Relaxed structures: MgZnO2

In MgZnO2, every Mg atom was replaced by Ca, Cu, Cd or Sn. Each began in the structure of MgZnO2, and the atoms and the lattice relaxed within its symmetry.

CaZnO2 (P3m1), relaxed in PBEsol:
{"group": "P3m1", "cell": {"a": 3.493, "c": 16.334}, "sites": [["Ca", "1a", 0, 0, 0.1713], ["Ca", "1a", 0, 0, 0.5037], ["Ca", "1c", "2/3", "1/3", 0.9832], ["O", "1a", 0, 0, 0.3103], ["O", "1a", 0, 0, 0.6429], ["O", "1a", 0, 0, 0.9393], ["O", "1c", "2/3", "1/3", 0.1218], ["O", "1c", "2/3", "1/3", 0.4594], ["O", "1c", "2/3", "1/3", 0.7932], ["Zn", "1a", 0, 0, 0.8205], ["Zn", "1c", "2/3", "1/3", 0.3411], ["Zn", "1c", "2/3", "1/3", 0.6739]]}

CuZnO2 (P3m1), spin-polarized, relaxed in PBEsol:
{"group": "P3m1", "cell": {"a": 3.179, "c": 15.689}, "sites": [["Cu", "1a", 0, 0, 0.1652], ["Cu", "1a", 0, 0, 0.4988], ["Cu", "1c", "2/3", "1/3", 0.0009], ["O", "1a", 0, 0, 0.2914], ["O", "1a", 0, 0, 0.6264], ["O", "1a", 0, 0, 0.9624], ["O", "1c", "2/3", "1/3", 0.1261], ["O", "1c", "2/3", "1/3", 0.4595], ["O", "1c", "2/3", "1/3", 0.7938], ["Zn", "1a", 0, 0, 0.8359], ["Zn", "1c", "2/3", "1/3", 0.3332], ["Zn", "1c", "2/3", "1/3", 0.6671]]}

CdZnO2 (P3m1), held on the lattice of MgZnO2, relaxed in PBEsol:
{"group": "P3m1", "cell": {"a": 3.263, "c": 15.403}, "sites": [["Cd", "1a", 0, 0, 0.1766], ["Cd", "1a", 0, 0, 0.5091], ["Cd", "1c", "2/3", "1/3", 0.9893], ["O", "1a", 0, 0, 0.3127], ["O", "1a", 0, 0, 0.6454], ["O", "1a", 0, 0, 0.9368], ["O", "1c", "2/3", "1/3", 0.123], ["O", "1c", "2/3", "1/3", 0.4563], ["O", "1c", "2/3", "1/3", 0.7915], ["Zn", "1a", 0, 0, 0.8159], ["Zn", "1c", "2/3", "1/3", 0.3352], ["Zn", "1c", "2/3", "1/3", 0.6688]]}
